Relaxed structures: Ba2MgSbO6

In Ba2MgSbO6, every Mg atom was replaced by Zn or Cd. Each began in the structure of Ba2MgSbO6, and the atoms and the lattice relaxed within its symmetry.

Ba2MgSbO6 (Fm-3m), relaxed in vdW-DF2 (VASP):
{"group": "Fm-3m", "cell": {"a": 8.393}, "sites": [["Ba", "8c", 0.25, 0.25, 0.25], ["Mg", "4a", 0, 0, 0], ["O", "24e", 0, 0, 0.2559], ["Sb", "4b", 0, 0, 0.5]]}

Ba2MgSbO6 (Fm-3m), relaxed in r2SCAN+D3(BJ) (our DFT code):
{"group": "Fm-3m", "cell": {"a": 8.162}, "sites": [["Ba", "8c", 0.25, 0.25, 0.25], ["Mg", "4a", 0, 0, 0], ["O", "24e", 0, 0, 0.2568], ["Sb", "4b", 0, 0, 0.5]]}

Ba2ZnSbO6 (Fm-3m), relaxed in PBEsol (our DFT code):
{"group": "Fm-3m", "cell": {"a": 8.15}, "sites": [["Ba", "8c", 0.25, 0.25, 0.25], ["O", "24e", 0, 0, 0.2553], ["Sb", "4b", 0, 0, 0.5], ["Zn", "4a", 0, 0, 0]]}

Ba2ZnSbO6 (Fm-3m), relaxed in vdW-DF2 (VASP):
{"group": "Fm-3m", "cell": {"a": 8.453}, "sites": [["Ba", "8c", 0.25, 0.25, 0.25], ["O", "24e", 0, 0, 0.2578], ["Sb", "4b", 0, 0, 0.5], ["Zn", "4a", 0, 0, 0]]}

Ba2ZnSbO6 (Fm-3m), relaxed in r2SCAN+D3(BJ) (our DFT code):
{"group": "Fm-3m", "cell": {"a": 8.157}, "sites": [["Ba", "8c", 0.25, 0.25, 0.25], ["O", "24e", 0, 0, 0.2564], ["Sb", "4b", 0, 0, 0.5], ["Zn", "4a", 0, 0, 0]]}

Ba2CdSbO6 (Fm-3m), relaxed in PBEsol (our DFT code):
{"group": "Fm-3m", "cell": {"a": 8.367}, "sites": [["Ba", "8c", 0.25, 0.25, 0.25], ["Cd", "4a", 0, 0, 0], ["O", "24e", 0, 0, 0.263], ["Sb", "4b", 0, 0, 0.5]]}

Ba2CdSbO6 (Fm-3m), relaxed in vdW-DF2 (VASP):
{"group": "Fm-3m", "cell": {"a": 8.691}, "sites": [["Ba", "8c", 0.25, 0.25, 0.25], ["Cd", "4a", 0, 0, 0], ["O", "24e", 0, 0, 0.2662], ["Sb", "4b", 0, 0, 0.5]]}

Ba2CdSbO6 (Fm-3m), relaxed in r2SCAN+D3(BJ) (our DFT code):
{"group": "Fm-3m", "cell": {"a": 8.374}, "sites": [["Ba", "8c", 0.25, 0.25, 0.25], ["Cd", "4a", 0, 0, 0], ["O", "24e", 0, 0, 0.2642], ["Sb", "4b", 0, 0, 0.5]]}

Ba2ZnSbO6 (Fm-3m), held on the lattice of Ba2MgSbO6, relaxed in r2SCAN (our DFT code):
{"group": "Fm-3m", "cell": {"a": 8.194}, "sites": [["Ba", "8c", 0.25, 0.25, 0.25], ["O", "24e", 0, 0, 0.257], ["Sb", "4b", 0, 0, 0.5], ["Zn", "4a", 0, 0, 0]]}

Ba2ZnSbO6 (Fm-3m), held on the lattice of Ba2MgSbO6, relaxed in PBEsol (our DFT code):
{"group": "Fm-3m", "cell": {"a": 8.16}, "sites": [["Ba", "8c", 0.25, 0.25, 0.25], ["O", "24e", 0, 0, 0.2554], ["Sb", "4b", 0, 0, 0.5], ["Zn", "4a", 0, 0, 0]]}

Ba2ZnSbO6 (Fm-3m), held on the lattice of Ba2MgSbO6, relaxed in vdW-DF2 (VASP):
{"group": "Fm-3m", "cell": {"a": 8.394}, "sites": [["Ba", "8c", 0.25, 0.25, 0.25], ["O", "24e", 0, 0, 0.2571], ["Sb", "4b", 0, 0, 0.5], ["Zn", "4a", 0, 0, 0]]}

Ba2ZnSbO6 (Fm-3m), held on the lattice of Ba2MgSbO6, relaxed in r2SCAN+D3(BJ) (our DFT code):
{"group": "Fm-3m", "cell": {"a": 8.162}, "sites": [["Ba", "8c", 0.25, 0.25, 0.25], ["O", "24e", 0, 0, 0.2565], ["Sb", "4b", 0, 0, 0.5], ["Zn", "4a", 0, 0, 0]]}
